Relaxed structures: Ga5As4Sb

One point defect at a time was put into Ga5As4Sb: Ga vacancy (site 1 of 5); As vacancy (site 4 of 4); Ga interstitial. The perfect cell has 30 atoms. Its lattice was held, and the atoms relaxed.

Ga5As4Sb (Cm), relaxed in LDA (VASP):
{"group": "Cm", "cell": {"a": 6.986, "b": 4.034, "c": 16.64, "beta": 98.04}, "sites": [["As", "2a", 0.0493, 0, 0.1476], ["As", "2a", 0.1508, 0.5, 0.9526], ["As", "2a", 0.2525, 0, 0.7577], ["As", "2a", 0.4472, 0, 0.3425], ["Ga", "2a", 0.1016, 0.5, 0.8051], ["Ga", "2a", 0.2042, 0, 0.6114], ["Ga", "2a", 0.2962, 0.5, 0.3896], ["Ga", "2a", 0.3984, 0, 0.1948], ["Ga", "2a", 0.4999, 0.5, 0], ["Sb", "2a", 0.3499, 0.5, 0.5486]]}

A neutral Ga vacancy (site 1 of 5) in Ga5As4Sb (Cm), 30-atom cell, spin-polarized, relaxed in LDA (VASP):
29
Lattice="6.0505 -3.4932 0 -6.0505 -3.4932 0 2.0168 -1.1644 -16.4766" pbc="T T T"
Ga 0.003 -4.655 -16.392
Ga 4.033 -4.662 -16.392
As 2.015 -6.027 -15.844
As 0.176 -2.225 -15.844
As 3.862 -2.23 -15.849
Ga 2.012 -5.835 -13.412
Ga 0.009 -2.318 -13.412
Ga 4.014 -2.317 -13.415
As -2.016 -3.487 -12.564
As 2.012 -3.497 -12.564
As 6.04 -3.487 -12.558
Ga -2.016 -3.487 -10.143
Ga 2.012 -3.497 -10.143
Ga 6.039 -3.487 -10.135
Sb -0.003 -4.651 -9.027
Sb 4.027 -4.658 -9.027
Sb 2.016 -1.164 -9.042
Ga 0.005 -4.656 -6.363
Ga 4.035 -4.663 -6.363
Ga 2.026 -1.17 -6.376
As 2.009 -5.834 -5.577
As 0.007 -2.316 -5.577
As 4.05 -2.338 -5.575
Ga 1.963 -5.858 -3.084
Ga 4.092 -2.362 -3.082
Ga 0.004 -2.264 -3.084
As -2.013 -3.494 -2.396
As 2.02 -3.496 -2.396
As 6.054 -3.495 -2.111

A neutral As vacancy (site 4 of 4) in Ga5As4Sb (Cm), 30-atom cell, relaxed in LDA (VASP):
29
Lattice="6.0505 -3.4932 0 -6.0505 -3.4932 0 2.0168 -1.1644 -16.4766" pbc="T T T"
Ga -0.198 -4.76 -16.265
Ga 4.023 -4.434 -16.265
Ga 2.212 -1.277 -16.277
As 2.01 -5.824 -15.693
As -0.002 -2.322 -15.693
Ga 4.046 -2.336 -13.887
Ga 2.02 -5.825 -13.277
Ga 0.004 -2.331 -13.277
As -2.014 -3.584 -12.62
As 5.982 -3.454 -12.612
As 2.097 -3.45 -12.62
Ga -2.019 -3.558 -10.188
Ga 2.072 -3.459 -10.188
Ga 6.007 -3.468 -10.179
Sb 4.034 -4.701 -9.087
Sb 0.038 -4.637 -9.087
Sb 1.989 -1.148 -9.066
Ga 0.009 -4.654 -6.42
Ga 4.035 -4.668 -6.42
Ga 2.01 -1.16 -6.391
As 2.019 -5.808 -5.589
As -0.011 -2.338 -5.589
As 4.043 -2.334 -5.616
Ga 2.012 -5.813 -3.108
Ga -0.01 -2.329 -3.108
Ga 4.03 -2.327 -3.127
As -2.055 -3.512 -2.291
As 2.014 -3.45 -2.291
As 6.073 -3.506 -2.297

A neutral Ga interstitial in Ga5As4Sb (Cm), 30-atom cell, relaxed in LDA (VASP):
31
Lattice="6.0505 -3.4932 0 -6.0505 -3.4932 0 2.0168 -1.1644 -16.4766" pbc="T T T"
Ga 4.04 -4.662 -16.466
Ga 2.024 -1.168 -16.466
Ga 0.004 -4.66 -16.444
As 2.021 -5.824 -15.731
As 0.008 -2.328 -15.724
As 4.037 -2.336 -15.724
Ga 2.014 -5.82 -13.321
Ga 0.007 -2.322 -13.312
Ga 4.032 -2.339 -13.312
As 0.002 -6.984 -12.559
As -2.021 -3.491 -12.598
As 2.016 -3.496 -12.559
Ga -2.038 -3.481 -10.198
Ga 2.007 -3.485 -10.158
Ga 6.038 -3.489 -10.158
Sb 0.028 -4.674 -9.067
Sb 4.021 -4.597 -9.053
Sb 1.958 -1.184 -9.053
Ga -2.03 -3.486 -7.449
Ga 0.126 -4.73 -6.378
Ga 4.046 -4.551 -6.339
Ga 1.93 -1.228 -6.339
As 2.066 -5.851 -5.558
As -1.991 -5.771 -5.576
As -0.032 -2.376 -5.576
Ga -2.02 -5.81 -3.129
Ga 2.021 -5.824 -3.117
Ga -0.012 -2.332 -3.129
As -0.006 -6.982 -2.418
As -2.021 -3.491 -2.386
As 2.011 -3.49 -2.418
